Relaxed structures: PbF2

In PbF2, every Pb atom was replaced by Ge, Sr, Sn or Ba. Each began in the structure of PbF2, and the atoms and the lattice relaxed within its symmetry.

PbF2 (P4/nmm), unstable to distortion according to a learned potential, relaxed in HSE06:
{"group": "P4/nmm", "origin": 2, "cell": {"a": 3.82, "c": 6.547}, "sites": [["F", "2a", 0.25, 0.75, 0], ["F", "2c", 0.25, 0.25, 0.3547], ["Pb", "2c", 0.25, 0.25, 0.7583]]}

PbF2 (P4/nmm), unstable to distortion according to a learned potential, relaxed in PBEsol:
{"group": "P4/nmm", "origin": 2, "cell": {"a": 3.769, "c": 6.507}, "sites": [["F", "2a", 0.25, 0.75, 0], ["F", "2c", 0.25, 0.25, 0.3532], ["Pb", "2c", 0.25, 0.25, 0.756]]}

PbF2 (P4/nmm), unstable to distortion according to a learned potential, relaxed in r2SCAN:
{"group": "P4/nmm", "origin": 2, "cell": {"a": 3.784, "c": 6.532}, "sites": [["F", "2a", 0.25, 0.75, 0], ["F", "2c", 0.25, 0.25, 0.3506], ["Pb", "2c", 0.25, 0.25, 0.757]]}

PbF2 (P4/nmm), unstable to distortion according to a learned potential, relaxed in HISS:
{"group": "P4/nmm", "origin": 2, "cell": {"a": 3.788, "c": 6.541}, "sites": [["F", "2a", 0.25, 0.75, 0], ["F", "2c", 0.25, 0.25, 0.3516], ["Pb", "2c", 0.25, 0.25, 0.7585]]}

GeF2 (P4/nmm), unstable to distortion according to a learned potential, relaxed in HSE06:
{"group": "P4/nmm", "origin": 2, "cell": {"a": 3.527, "c": 6.086}, "sites": [["F", "2a", 0.25, 0.75, 0], ["F", "2c", 0.25, 0.25, 0.353], ["Ge", "2c", 0.25, 0.25, 0.7626]]}

GeF2 (P4/nmm), unstable to distortion according to a learned potential, relaxed in PBEsol:
{"group": "P4/nmm", "origin": 2, "cell": {"a": 3.497, "c": 6.029}, "sites": [["F", "2a", 0.25, 0.75, 0], ["F", "2c", 0.25, 0.25, 0.355], ["Ge", "2c", 0.25, 0.25, 0.7595]]}

GeF2 (P4/nmm), unstable to distortion according to a learned potential, relaxed in r2SCAN:
{"group": "P4/nmm", "origin": 2, "cell": {"a": 3.497, "c": 6.121}, "sites": [["F", "2a", 0.25, 0.75, 0], ["F", "2c", 0.25, 0.25, 0.3463], ["Ge", "2c", 0.25, 0.25, 0.7635]]}

GeF2 (P4/nmm), unstable to distortion according to a learned potential, relaxed in HISS:
{"group": "P4/nmm", "origin": 2, "cell": {"a": 3.5, "c": 6.115}, "sites": [["F", "2a", 0.25, 0.75, 0], ["F", "2c", 0.25, 0.25, 0.3474], ["Ge", "2c", 0.25, 0.25, 0.7645]]}

SrF2 (P4/nmm), unstable to distortion according to a learned potential, relaxed in HSE06:
{"group": "P4/nmm", "origin": 2, "cell": {"a": 3.83, "c": 6.269}, "sites": [["F", "2a", 0.25, 0.75, 0], ["F", "2c", 0.25, 0.25, 0.3717], ["Sr", "2c", 0.25, 0.25, 0.7615]]}

SrF2 (P4/nmm), unstable to distortion according to a learned potential, relaxed in PBEsol:
{"group": "P4/nmm", "origin": 2, "cell": {"a": 3.777, "c": 6.233}, "sites": [["F", "2a", 0.25, 0.75, 0], ["F", "2c", 0.25, 0.25, 0.3694], ["Sr", "2c", 0.25, 0.25, 0.7602]]}

SrF2 (P4/nmm), unstable to distortion according to a learned potential, relaxed in r2SCAN:
{"group": "P4/nmm", "origin": 2, "cell": {"a": 3.786, "c": 6.289}, "sites": [["F", "2a", 0.25, 0.75, 0], ["F", "2c", 0.25, 0.25, 0.3687], ["Sr", "2c", 0.25, 0.25, 0.76]]}

SrF2 (P4/nmm), unstable to distortion according to a learned potential, relaxed in HISS:
{"group": "P4/nmm", "origin": 2, "cell": {"a": 3.8, "c": 6.269}, "sites": [["F", "2a", 0.25, 0.75, 0], ["F", "2c", 0.25, 0.25, 0.3706], ["Sr", "2c", 0.25, 0.25, 0.761]]}

SnF2 (P4/nmm), unstable to distortion according to a learned potential, relaxed in HSE06:
{"group": "P4/nmm", "origin": 2, "cell": {"a": 3.703, "c": 6.602}, "sites": [["F", "2a", 0.25, 0.75, 0], ["F", "2c", 0.25, 0.25, 0.3354], ["Sn", "2c", 0.25, 0.25, 0.7632]]}

SnF2 (P4/nmm), unstable to distortion according to a learned potential, relaxed in PBEsol:
{"group": "P4/nmm", "origin": 2, "cell": {"a": 3.676, "c": 6.481}, "sites": [["F", "2a", 0.25, 0.75, 0], ["F", "2c", 0.25, 0.25, 0.3425], ["Sn", "2c", 0.25, 0.25, 0.7583]]}

SnF2 (P4/nmm), unstable to distortion according to a learned potential, relaxed in r2SCAN:
{"group": "P4/nmm", "origin": 2, "cell": {"a": 3.676, "c": 6.594}, "sites": [["F", "2a", 0.25, 0.75, 0], ["F", "2c", 0.25, 0.25, 0.327], ["Sn", "2c", 0.25, 0.25, 0.7633]]}

SnF2 (P4/nmm), unstable to distortion according to a learned potential, relaxed in HISS:
{"group": "P4/nmm", "origin": 2, "cell": {"a": 3.678, "c": 6.626}, "sites": [["F", "2a", 0.25, 0.75, 0], ["F", "2c", 0.25, 0.25, 0.3271], ["Sn", "2c", 0.25, 0.25, 0.7652]]}

BaF2 (P4/nmm), unstable to distortion according to a learned potential, relaxed in HSE06:
{"group": "P4/nmm", "origin": 2, "cell": {"a": 4.048, "c": 6.734}, "sites": [["Ba", "2c", 0.25, 0.25, 0.7587], ["F", "2a", 0.25, 0.75, 0], ["F", "2c", 0.25, 0.25, 0.3679]]}

BaF2 (P4/nmm), unstable to distortion according to a learned potential, relaxed in PBEsol:
{"group": "P4/nmm", "origin": 2, "cell": {"a": 3.98, "c": 6.686}, "sites": [["Ba", "2c", 0.25, 0.25, 0.7571], ["F", "2a", 0.25, 0.75, 0], ["F", "2c", 0.25, 0.25, 0.3654]]}

BaF2 (P4/nmm), unstable to distortion according to a learned potential, relaxed in r2SCAN:
{"group": "P4/nmm", "origin": 2, "cell": {"a": 4.006, "c": 6.764}, "sites": [["Ba", "2c", 0.25, 0.25, 0.7571], ["F", "2a", 0.25, 0.75, 0], ["F", "2c", 0.25, 0.25, 0.3645]]}

BaF2 (P4/nmm), unstable to distortion according to a learned potential, relaxed in HISS:
{"group": "P4/nmm", "origin": 2, "cell": {"a": 4.017, "c": 6.745}, "sites": [["Ba", "2c", 0.25, 0.25, 0.758], ["F", "2a", 0.25, 0.75, 0], ["F", "2c", 0.25, 0.25, 0.3666]]}

SnF2 (P4/nmm), held on the lattice of PbF2, relaxed in HSE06:
{"group": "P4/nmm", "origin": 2, "cell": {"a": 3.821, "c": 6.545}, "sites": [["F", "2a", 0.25, 0.75, 0], ["F", "2c", 0.25, 0.25, 0.3442], ["Sn", "2c", 0.25, 0.25, 0.7638]]}

SnF2 (P4/nmm), held on the lattice of PbF2, relaxed in PBEsol:
{"group": "P4/nmm", "origin": 2, "cell": {"a": 3.769, "c": 6.507}, "sites": [["F", "2a", 0.25, 0.75, 0], ["F", "2c", 0.25, 0.25, 0.3467], ["Sn", "2c", 0.25, 0.25, 0.7606]]}

SnF2 (P4/nmm), held on the lattice of PbF2, relaxed in r2SCAN:
{"group": "P4/nmm", "origin": 2, "cell": {"a": 3.783, "c": 6.533}, "sites": [["F", "2a", 0.25, 0.75, 0], ["F", "2c", 0.25, 0.25, 0.3321], ["Sn", "2c", 0.25, 0.25, 0.7647]]}

SnF2 (P4/nmm), held on the lattice of PbF2, relaxed in HISS:
{"group": "P4/nmm", "origin": 2, "cell": {"a": 3.787, "c": 6.542}, "sites": [["F", "2a", 0.25, 0.75, 0], ["F", "2c", 0.25, 0.25, 0.3342], ["Sn", "2c", 0.25, 0.25, 0.7658]]}
